Relaxed structures: Ag2CuAl3

One point defect at a time was put into Ag2CuAl3: Cu-on-Al antisite (next to 3 Ag and 9 Al); Cu vacancy; H interstitial. The perfect cell has 24 atoms. Its lattice was held, and the atoms relaxed.

Ag2CuAl3 (P3m1), relaxed in PBE (VASP):
{"group": "P3m1", "cell": {"a": 2.92, "c": 13.018}, "sites": [["Ag", "1a", 0, 0, 0.513], ["Ag", "1c", "2/3", "1/3", 0.326], ["Al", "1a", 0, 0, 0.9847], ["Al", "1b", "1/3", "2/3", 0.1585], ["Al", "1b", "1/3", "2/3", 0.6833], ["Cu", "1c", "2/3", "1/3", 0.8345]]}

A neutral Cu-on-Al antisite (next to 3 Ag and 9 Al) in Ag2CuAl3 (P3m1), 24-atom cell, relaxed in PBE (VASP):
{"group": "P3m1", "cell": {"a": 5.84, "c": 13.018}, "sites": [["Ag", "1b", "1/3", "2/3", 0.5126], ["Ag", "1c", "2/3", "1/3", 0.3257], ["Ag", "3d", 0.1653, 0.3306, 0.3244], ["Ag", "3d", 0.3334, 0.1667, 0.5126], ["Al", "1a", 0, 0, 0.6828], ["Al", "1b", "1/3", "2/3", 0.9851], ["Al", "3d", 0.0007, 0.5003, 0.159], ["Al", "3d", 0.3303, 0.1652, 0.9884], ["Al", "3d", 0.5, 0.0001, 0.6841], ["Cu", "1a", 0, 0, 0.1453], ["Cu", "1c", "2/3", "1/3", 0.8368], ["Cu", "3d", 0.1653, 0.3305, 0.8354]]}

A neutral Cu vacancy in Ag2CuAl3 (P3m1), 24-atom cell, relaxed in PBE (VASP):
{"group": "P3m1", "cell": {"a": 5.84, "c": 13.018}, "sites": [["Ag", "1a", 0, 0, 0.3279], ["Ag", "1c", "2/3", "1/3", 0.5167], ["Ag", "3d", 0.1676, 0.3352, 0.5134], ["Ag", "3d", 0.5001, 0.0002, 0.3257], ["Al", "1b", "1/3", "2/3", 0.1539], ["Al", "1b", "1/3", "2/3", 0.6864], ["Al", "1c", "2/3", "1/3", 0.9828], ["Al", "3d", 0.1619, 0.3237, 0.9807], ["Al", "3d", 0.3296, 0.1648, 0.687], ["Al", "3d", 0.3328, 0.1664, 0.1578], ["Cu", "3d", 0.0001, 0.5, 0.8347]]}

A neutral H interstitial in Ag2CuAl3 (P3m1), 24-atom cell, relaxed in PBE (VASP):
{"group": "P3m1", "cell": {"a": 5.84, "c": 13.018}, "sites": [["Ag", "1b", "1/3", "2/3", 0.5136], ["Ag", "1c", "2/3", "1/3", 0.3266], ["Ag", "3d", 0.1685, 0.337, 0.3237], ["Ag", "3d", 0.3369, 0.1684, 0.516], ["Al", "1a", 0, 0, 0.1552], ["Al", "1a", 0, 0, 0.6863], ["Al", "1b", "1/3", "2/3", 0.9855], ["Al", "3d", 0.0009, 0.5005, 0.6844], ["Al", "3d", 0.3337, 0.1668, 0.9838], ["Al", "3d", 0.5016, 0.0031, 0.158], ["Cu", "1c", "2/3", "1/3", 0.834], ["Cu", "3d", 0.1675, 0.335, 0.8354], ["H", "1a", 0, 0, 0.4141]]}
